Ga5NP4 (Imm2)

The starting structure is that of GaP (F-43m), with 1/5 of the P replaced by N in one ordered arrangement.

r2SCAN: meta-GGA DFT (VASP), gave the structure
HSE06@PBE: hybrid DFT (GPAW), at the r2SCAN geometry
PBEsol: plane-wave DFT (Quantum ESPRESSO), relaxed for itself
PET-MAD-S 1.6: machine-learned potential, relaxed for itself

Computing times, on virtual CPUs of a shared Intel Xeon server
Method | k-points | One run
r2SCAN (VASP) | 7×7×7 | not given
PBEsol (Quantum ESPRESSO) | 7×7×7 | not given
SCAN (GPAW) | 7×7×7 | 29 min on 8 CPUs
HSE06@PBE (GPAW) | 4×4×4 | 15 min on 4 CPUs
PET-MAD-S 1.6 | n/a | 1 s on 1 CPU
One run is the wall time to compute the 10-atom cell from scratch, at fixed geometry with those k-points, plus any analysis of its bands, orbitals and charges, which differs between methods.

The formation energy's elemental references include orthorhombic P.

data_Ga5NP4
_symmetry_space_group_name_H-M 'Imm2'
_symmetry_Int_Tables_number 44
_cell_length_a 3.726
_cell_length_b 18.71
_cell_length_c 5.225
_cell_angle_alpha 90
_cell_angle_beta 90
_cell_angle_gamma 90
loop_
_atom_site_label
_atom_site_fract_x
_atom_site_fract_y
_atom_site_fract_z
N1 0 0 0.2426
P1 0 0.1936 0.2527
P2 0 0.4064 0.2468
Ga1 0 0.0852 0.0169
Ga2 0.5 0 0.4433
Ga3 0 0.2992 0.0156

Property | Method and value
Band gap (eV) | r2SCAN gives 0.62, HSE06@PBE gives 1.04, PBEsol gives 0.22
Formation energy (eV/atom) | r2SCAN gives −0.442, PBEsol gives −0.349, PET-MAD-S 1.6 gives −0.439
Volume per atom (Å³) | r2SCAN gives 18.21, PBEsol gives 18.06, PET-MAD-S 1.6 gives 18.17
Bulk modulus (GPa) | PET-MAD-S 1.6 gives 91
Harmonic-mean electron mass (m_e) | r2SCAN gives 0.132
Harmonic-mean hole mass (m_e) | r2SCAN gives 0.34

In r2SCAN the gap is indirect; the valence edge is mainly P p. The tight-binding model GFN1-xTB disagrees on the volume per atom, giving 20.49 Å³.

At 0 K, PET-MAD-S 1.6 finds no imaginary vibration in a supercell of 80 atoms.